Relaxed structures: Ti4AlGeC2

In strained Ti4AlGeC2, one Al atom in 4 was replaced by Cd or Hg. All runs used one cell of 32 atoms, in which the atoms and the lattice normal to the strained plane relaxed.

Ti4AlGeC2 (P-6m2), under -1.2% of biaxial strain in the (0001) plane (on the ordered crystal's own axes), relaxed in PBE (VASP):
{"group": "P-6m2", "cell": {"a": 3.041, "c": 13.462}, "sites": [["Al", "1b", 0, 0, 0.5], ["C", "2i", "2/3", "1/3", 0.2447], ["Ge", "1c", "1/3", "2/3", 0], ["Ti", "2g", 0, 0, 0.1582], ["Ti", "2h", "1/3", "2/3", 0.3305]]}

Cd substituting for Al in Ti4AlGeC2 (P-6m2), under -1.2% of biaxial strain in the (0001) plane (on the ordered crystal's own axes), 1 in 4, relaxed in PBE (VASP):
{"group": "P-6m2", "cell": {"a": 6.082, "c": 13.568}, "sites": [["Al", "3k", 0.5006, 0.0013, 0.5], ["C", "2h", "1/3", "2/3", 0.2421], ["C", "6n", 0.3337, 0.1669, 0.2433], ["Cd", "1b", 0, 0, 0.5], ["Ge", "1e", "2/3", "1/3", 0], ["Ge", "3j", 0.1664, 0.3329, 0], ["Ti", "2g", 0, 0, 0.1573], ["Ti", "2i", "2/3", "1/3", 0.3286], ["Ti", "6n", 0.1679, 0.3359, 0.327], ["Ti", "6n", 0.5004, 0.0009, 0.1567]]}

Hg substituting for Al in Ti4AlGeC2 (P-6m2), under -1.2% of biaxial strain in the (0001) plane (on the ordered crystal's own axes), 1 in 4, relaxed in PBE (VASP):
{"group": "P-6m2", "cell": {"a": 6.082, "c": 13.55}, "sites": [["Al", "3k", 0.502, 0.004, 0.5], ["C", "2h", "1/3", "2/3", 0.2423], ["C", "6n", 0.3335, 0.1668, 0.2436], ["Ge", "1e", "2/3", "1/3", 0], ["Ge", "3j", 0.1665, 0.3331, 0], ["Hg", "1b", 0, 0, 0.5], ["Ti", "2g", 0, 0, 0.1574], ["Ti", "2i", "2/3", "1/3", 0.3286], ["Ti", "6n", 0.1679, 0.3358, 0.3275], ["Ti", "6n", 0.5004, 0.0007, 0.1569]]}
